La3LuCr4C2Si4 (Amm2)

This crystal was derived from La2Cr2CSi2 (I4/mmm) by replacing 25% of the La by Lu in an ordered pattern.

Method
r2SCAN: meta-GGA DFT (our DFT code), gave the structure
HSE06: hybrid DFT (our DFT code), relaxed for itself
PBEsol: plane-wave DFT (our DFT code), relaxed for itself

Computing times, on virtual CPUs of a shared AMD EPYC server
Method | k-points | One run
r2SCAN (our DFT code) | 6×6×6 | 2.9 min on 1 CPU
r2SCAN (VASP) | 6×6×6 | not given
PBEsol (our DFT code) | 6×6×6 | 1.9 min on 1 CPU
OFR2 (VASP) | 6×6×6 | not given
r2SCAN+rVV10 (our DFT code) | 6×6×6 | 1.9 min on 1 CPU
HSE06 (our DFT code) | 6×6×6 | 1.9 min on 8 CPUs
One run is the wall time to compute the 14-atom cell from scratch, at fixed geometry with those k-points, plus any analysis of its bands, orbitals and charges, which differs between methods.

The properties listed below are for a state with no moment on Cr. The formation energy's elemental references include diamond-cubic C. HSE06 tends to make a metal's bands too wide and its moments too large, so a GGA is often nearer to measurement. The density of states is a broadened average over interpolated bands, and can be 20% or more from the value at the Fermi level itself.

Structure
The crystal is orthorhombic (Amm2). Its primitive cell in POSCAR format:
La3LuCr4C2Si4
1.0
3.9813 3.9813 0
3.9781 -3.9781 0
-1.9907 -1.9907 -7.8716
C Si Cr Lu La
2 4 4 1 3
Direct
0.0021 0 0.0041
0.4989 0.5 0.9978
0.5887 0 0.1775
0.0928 0.5 0.1857
0.9024 0.5 0.8048
0.4026 0 0.8052
0.7487 0.2507 0.9979
0.2493 0.7493 0.9979
0.7487 0.7493 0.9979
0.2493 0.2507 0.9979
0.8548 0 0.7097
0.3342 0.5 0.6683
0.6628 0.5 0.3257
0.1647 0 0.3294

Properties
Property | Method and value
Formation energy (eV/atom) | r2SCAN gives −0.404, HSE06 gives −0.206, PBEsol gives −0.491
Volume per atom (Å³) | r2SCAN gives 17.81, HSE06 gives 17.64, PBEsol gives 17.06
Density of states within 0.4 eV of E_F (states/eV per atom) | r2SCAN gives 0.72, HSE06 gives 0.40, PBEsol gives 0.85

It has no band gap in r2SCAN. It has none in HSE06 either.

Stability
At 0 K, the machine-learned potential PET-OMat-S finds no imaginary vibration in a supercell of 56 atoms. Its r2SCAN energy of mixing from La2Cr2CSi2 and Lu2Cr2CSi2 in the I4/mmm structure is +16 meV/atom.